Na2TlBiBr6 (R3)

This crystal was derived from Na2TlBiI6 (R3) by replacing I by Br.

Our DFT code relaxed the cell in r2SCAN, with our DFT code's soft PAW datasets, plane waves to 500 eV, Gaussian smearing of 0.02 eV. That geometry also served for the hybrid HSE06 (VASP). A copy was also relaxed with PBEsol (our DFT code) and the machine-learned potential PET-OMat-S.

Computing times, on virtual CPUs of a shared AMD EPYC server
Method | k-points | One run
r2SCAN (our DFT code) | 4×4×4 | 55 s on 1 CPU
PBEsol (our DFT code) | 4×4×4 | 32 s on 1 CPU
r2SCAN+D4 (our DFT code) | 4×4×4 | 36 s on 1 CPU
HSE06 (VASP) | 2×2×2 | not given
DD-r2SCANH (our DFT code) | 2×2×2 | 56 s on 1 CPU
PET-OMat-S | n/a | under 1 s on 1 CPU
One run is the wall time to compute the 10-atom cell from scratch, at fixed geometry with those k-points, plus any analysis of its bands, orbitals and charges, which differs between methods. One run of DD-r2SCANH (our DFT code) leaves out the run for its permittivity.

Spin-orbit coupling is left out of the properties listed below, though the crystal holds Bi and Tl. The formation energy's elemental references include the Br2 molecule.

Band gap (eV): r2SCAN gives 3.29, HSE06 gives 3.70, PBEsol gives 2.71
Formation energy (eV/atom): r2SCAN gives −1.358, PBEsol gives −1.204, PET-OMat-S gives −1.246
Volume per atom (Å³): r2SCAN gives 34.12, PBEsol gives 33.44, PET-OMat-S gives 35.72
Mean static permittivity: r2SCAN gives 11.3, PBEsol gives 11.5
Bulk modulus (GPa): PBEsol gives 16, PET-OMat-S gives 15
Harmonic-mean electron mass (m_e): r2SCAN gives 1.263
Harmonic-mean hole mass (m_e): r2SCAN gives 0.95, PBEsol gives 0.83

In r2SCAN the gap is indirect; the valence edge is mainly Br p. The hybrid DD-r2SCANH in our DFT code disagrees on the band gap, giving 4.68 eV. TM in the program VASP has no result, as its relaxation didn't settle in 14 steps.

At 0 K, r2SCAN finds no imaginary vibration at the zone centre.

Trigonal, R3 (No. 146, hexagonal axes), with a = 7.568 Å, c = 20.637 Å
Na 3a (0, 0, 0.9996), 3a (0, 0, 0.4831)
Br 9b (0.3309, 0.0084, 0.0817), 9b (0.0200, 0.6149, 0.2542)
Tl 3a (0, 0, 0.1935)
Bi 3a (0, 0, 0.6759)

Na has 6 Br at 2.94 to 3.08 Å; Tl has 6 Br at 3.24 to 3.38 Å; Bi has 6 Br at 2.86 to 2.91 Å.